Relaxed structures: TlIn2P3

In TlIn2P3, every In atom was replaced by Al or Ga. Each began in the structure of TlIn2P3, and the atoms and the lattice relaxed within its symmetry.

TlGa2P3 (I-4m2), held on the lattice of TlIn2P3, relaxed in PBE (VASP):
{"group": "I-4m2", "cell": {"a": 4.253, "c": 18.011}, "sites": [["Ga", "4e", 0, 0, 0.3278], ["P", "2c", 0, 0.5, 0.25], ["P", "4f", 0, 0.5, 0.5956], ["Tl", "2a", 0, 0, 0]]}
